Relaxed structures: FeS2I

Biaxial strain was applied to FeS2I in the (001) plane. Positive strain is tensile. Indices refer to the conventional cell of the ordered crystal (C2/m). The atoms and the rest of the lattice relaxed, so that the only stress is the imposed one.

FeS2I (C2/m), +1.5% biaxial strain in the (001) plane, spin-polarized, relaxed in PBEsol (VASP):
{"group": "C2/m", "cell": {"a": 6.104, "b": 3.529, "c": 7.634, "beta": 105.63}, "sites": [["Fe", "2a", 0, 0, 0], ["I", "2d", 0, 0.5, 0.5], ["S", "4i", 0.1199, 0.5, 0.8616]]}

FeS2I (C2/m), +3% biaxial strain in the (001) plane, spin-polarized, relaxed in PBEsol (VASP):
{"group": "C2/m", "cell": {"a": 6.194, "b": 3.581, "c": 7.584, "beta": 105.89}, "sites": [["Fe", "2a", 0, 0, 0], ["I", "2d", 0, 0.5, 0.5], ["S", "4i", 0.1207, 0.5, 0.8633]]}

FeS2I (C2/m), +4.5% biaxial strain in the (001) plane, spin-polarized, relaxed in PBEsol (VASP):
{"group": "C2/m", "cell": {"a": 6.284, "b": 3.633, "c": 7.536, "beta": 106.09}, "sites": [["Fe", "2a", 0, 0, 0], ["I", "2d", 0, 0.5, 0.5], ["S", "4i", 0.1216, 0.5, 0.8648]]}

FeS2I (C2/m), +4.5% biaxial strain in the (001) plane, other dimensions held, spin-polarized, relaxed in PBEsol (VASP):
{"group": "C2/m", "cell": {"a": 6.284, "b": 3.633, "c": 7.712, "beta": 105.9}, "sites": [["Fe", "2a", 0, 0, 0], ["I", "2d", 0, 0.5, 0.5], ["S", "4i", 0.1212, 0.5, 0.8649]]}
